Relaxed structures: CdIn2Se4

In CdIn2Se4, one In atom in 8 was replaced by Zn, Sn or Pb. All runs used one cell of 28 atoms, in which the atoms and the lattice relaxed.

CdIn2Se4 (I41/amd), relaxed in r2SCAN:
{"group": "I4_1/amd", "origin": 2, "cell": {"a": 8.09, "c": 11.438}, "sites": [["Cd", "4a", 0, 0.25, 0.875], ["In", "8d", 0, 0, 0.5], ["Se", "16h", 0, 0.0184, 0.2592]]}

CdIn2Se4 (I41/amd), relaxed in PBEsol:
{"group": "I4_1/amd", "origin": 2, "cell": {"a": 8.042, "c": 11.369}, "sites": [["Cd", "4a", 0, 0.25, 0.875], ["In", "8d", 0, 0, 0.5], ["Se", "16h", 0, 0.0182, 0.259]]}

CdIn2Se4 (I41/amd), relaxed in r2SCAN+rVV10:
{"group": "I4_1/amd", "origin": 2, "cell": {"a": 8.051, "c": 11.382}, "sites": [["Cd", "4a", 0, 0.25, 0.875], ["In", "8d", 0, 0, 0.5], ["Se", "16h", 0, 0.018, 0.259]]}

Zn substituting for In in CdIn2Se4 (I41/amd), 1 in 8, relaxed in r2SCAN:
{"group": "P2/m", "cell": {"a": 7.999, "b": 8.06, "c": 11.432, "beta": 90.54}, "sites": [["Cd", "2m", 0.255, 0, 0.8736], ["Cd", "2n", 0.2439, 0.5, 0.6189], ["In", "1b", 0, 0.5, 0], ["In", "1c", 0, 0, 0.5], ["In", "1e", 0.5, 0.5, 0], ["In", "4o", 0.2553, 0.2488, 0.2537], ["Se", "2m", 0.0187, 0, 0.2589], ["Se", "2m", 0.4868, 0, 0.2676], ["Se", "2n", 0.0207, 0.5, 0.242], ["Se", "2n", 0.4873, 0.5, 0.2413], ["Se", "4o", 0.2505, 0.2664, 0.0109], ["Se", "4o", 0.2578, 0.2262, 0.493], ["Zn", "1g", 0.5, 0, 0.5]]}

Zn substituting for In in CdIn2Se4 (I41/amd), 1 in 8, relaxed in PBEsol:
{"group": "P2/m", "cell": {"a": 7.948, "b": 8.016, "c": 11.345, "beta": 90.57}, "sites": [["Cd", "2m", 0.2552, 0, 0.8737], ["Cd", "2n", 0.2438, 0.5, 0.618], ["In", "1b", 0, 0.5, 0], ["In", "1c", 0, 0, 0.5], ["In", "1e", 0.5, 0.5, 0], ["In", "4o", 0.2555, 0.2489, 0.2539], ["Se", "2m", 0.0189, 0, 0.2586], ["Se", "2m", 0.4879, 0, 0.2687], ["Se", "2n", 0.0205, 0.5, 0.2426], ["Se", "2n", 0.4879, 0.5, 0.2417], ["Se", "4o", 0.2505, 0.266, 0.0108], ["Se", "4o", 0.2593, 0.225, 0.4937], ["Zn", "1g", 0.5, 0, 0.5]]}

Zn substituting for In in CdIn2Se4 (I41/amd), 1 in 8, relaxed in r2SCAN+rVV10:
{"group": "P2/m", "cell": {"a": 7.937, "b": 8.033, "c": 11.388, "beta": 90.68}, "sites": [["Cd", "2m", 0.2553, 0, 0.874], ["Cd", "2n", 0.2434, 0.5, 0.6186], ["In", "1b", 0, 0.5, 0], ["In", "1c", 0, 0, 0.5], ["In", "1e", 0.5, 0.5, 0], ["In", "4o", 0.2555, 0.2487, 0.2533], ["Se", "2m", 0.0184, 0, 0.2591], ["Se", "2m", 0.4878, 0, 0.268], ["Se", "2n", 0.0204, 0.5, 0.2422], ["Se", "2n", 0.4879, 0.5, 0.2413], ["Se", "4o", 0.2505, 0.2658, 0.0108], ["Se", "4o", 0.2584, 0.2265, 0.4932], ["Zn", "1g", 0.5, 0, 0.5]]}

Sn substituting for In in CdIn2Se4 (I41/amd), 1 in 8, relaxed in r2SCAN:
{"group": "P2/m", "cell": {"a": 8.093, "b": 8.114, "c": 11.487, "beta": 90.24}, "sites": [["Cd", "2m", 0.2491, 0, 0.8774], ["Cd", "2n", 0.2467, 0.5, 0.6265], ["In", "1b", 0, 0.5, 0], ["In", "1c", 0, 0, 0.5], ["In", "1e", 0.5, 0.5, 0], ["In", "4o", 0.2498, 0.2502, 0.2486], ["Se", "2m", 0.0184, 0, 0.2594], ["Se", "2m", 0.4812, 0, 0.2546], ["Se", "2n", 0.0192, 0.5, 0.2394], ["Se", "2n", 0.4821, 0.5, 0.2408], ["Se", "4o", 0.2453, 0.2353, 0.4901], ["Se", "4o", 0.2502, 0.2687, 0.0092], ["Sn", "1g", 0.5, 0, 0.5]]}

Sn substituting for In in CdIn2Se4 (I41/amd), 1 in 8, relaxed in PBEsol:
{"group": "P2/m", "cell": {"a": 8.038, "b": 8.069, "c": 11.413, "beta": 90.34}, "sites": [["Cd", "2m", 0.249, 0, 0.8776], ["Cd", "2n", 0.2462, 0.5, 0.6266], ["In", "1b", 0, 0.5, 0], ["In", "1c", 0, 0, 0.5], ["In", "1e", 0.5, 0.5, 0], ["In", "4o", 0.2502, 0.2501, 0.2488], ["Se", "2m", 0.0185, 0, 0.2593], ["Se", "2m", 0.4821, 0, 0.2547], ["Se", "2n", 0.0193, 0.5, 0.2397], ["Se", "2n", 0.4826, 0.5, 0.241], ["Se", "4o", 0.2455, 0.2356, 0.4904], ["Se", "4o", 0.2502, 0.2683, 0.0092], ["Sn", "1g", 0.5, 0, 0.5]]}

Sn substituting for In in CdIn2Se4 (I41/amd), 1 in 8, relaxed in r2SCAN+rVV10:
{"group": "P2/m", "cell": {"a": 8.05, "b": 8.074, "c": 11.429, "beta": 90.26}, "sites": [["Cd", "2m", 0.2489, 0, 0.8775], ["Cd", "2n", 0.2468, 0.5, 0.6267], ["In", "1b", 0, 0.5, 0], ["In", "1c", 0, 0, 0.5], ["In", "1e", 0.5, 0.5, 0], ["In", "4o", 0.2499, 0.2501, 0.2487], ["Se", "2m", 0.0181, 0, 0.2592], ["Se", "2m", 0.4819, 0, 0.2546], ["Se", "2n", 0.0188, 0.5, 0.2396], ["Se", "2n", 0.4824, 0.5, 0.241], ["Se", "4o", 0.2453, 0.2356, 0.4903], ["Se", "4o", 0.2502, 0.2683, 0.0091], ["Sn", "1g", 0.5, 0, 0.5]]}

Pb substituting for In in CdIn2Se4 (I41/amd), 1 in 8, relaxed in r2SCAN:
{"group": "P2/m", "cell": {"a": 8.12, "b": 8.118, "c": 11.535, "beta": 90.05}, "sites": [["Cd", "2m", 0.2489, 0, 0.6217], ["Cd", "2n", 0.248, 0.5, 0.8715], ["In", "1a", 0, 0, 0], ["In", "1f", 0, 0.5, 0.5], ["In", "1h", 0.5, 0.5, 0.5], ["In", "4o", 0.2476, 0.2501, 0.2529], ["Pb", "1d", 0.5, 0, 0], ["Se", "2m", 0.0162, 0, 0.241], ["Se", "2m", 0.4764, 0, 0.2526], ["Se", "2n", 0.018, 0.5, 0.2626], ["Se", "2n", 0.481, 0.5, 0.2596], ["Se", "4o", 0.2369, 0.2406, 0.0125], ["Se", "4o", 0.2496, 0.2699, 0.4912]]}

Pb substituting for In in CdIn2Se4 (I41/amd), 1 in 8, relaxed in PBEsol:
{"group": "P2/m", "cell": {"a": 8.064, "b": 8.071, "c": 11.466, "beta": 90.06}, "sites": [["Cd", "2m", 0.2485, 0, 0.8784], ["Cd", "2n", 0.2476, 0.5, 0.6285], ["In", "1b", 0, 0.5, 0], ["In", "1c", 0, 0, 0.5], ["In", "1e", 0.5, 0.5, 0], ["In", "4o", 0.2481, 0.2501, 0.2474], ["Pb", "1g", 0.5, 0, 0.5], ["Se", "2m", 0.0165, 0, 0.2591], ["Se", "2m", 0.4776, 0, 0.2477], ["Se", "2n", 0.0181, 0.5, 0.2377], ["Se", "2n", 0.4815, 0.5, 0.2405], ["Se", "4o", 0.237, 0.241, 0.4878], ["Se", "4o", 0.2497, 0.2694, 0.0088]]}

Pb substituting for In in CdIn2Se4 (I41/amd), 1 in 8, relaxed in r2SCAN+rVV10:
{"group": "P2/m", "cell": {"a": 8.077, "b": 8.076, "c": 11.481, "beta": 90.04}, "sites": [["Cd", "2m", 0.2485, 0, 0.6216], ["Cd", "2n", 0.2484, 0.5, 0.8712], ["In", "1a", 0, 0, 0], ["In", "1f", 0, 0.5, 0.5], ["In", "1h", 0.5, 0.5, 0.5], ["In", "4o", 0.2477, 0.25, 0.2527], ["Pb", "1d", 0.5, 0, 0], ["Se", "2m", 0.0158, 0, 0.2411], ["Se", "2m", 0.4772, 0, 0.2527], ["Se", "2n", 0.0175, 0.5, 0.2624], ["Se", "2n", 0.4812, 0.5, 0.2594], ["Se", "4o", 0.2368, 0.2411, 0.0122], ["Se", "4o", 0.2496, 0.2694, 0.4913]]}
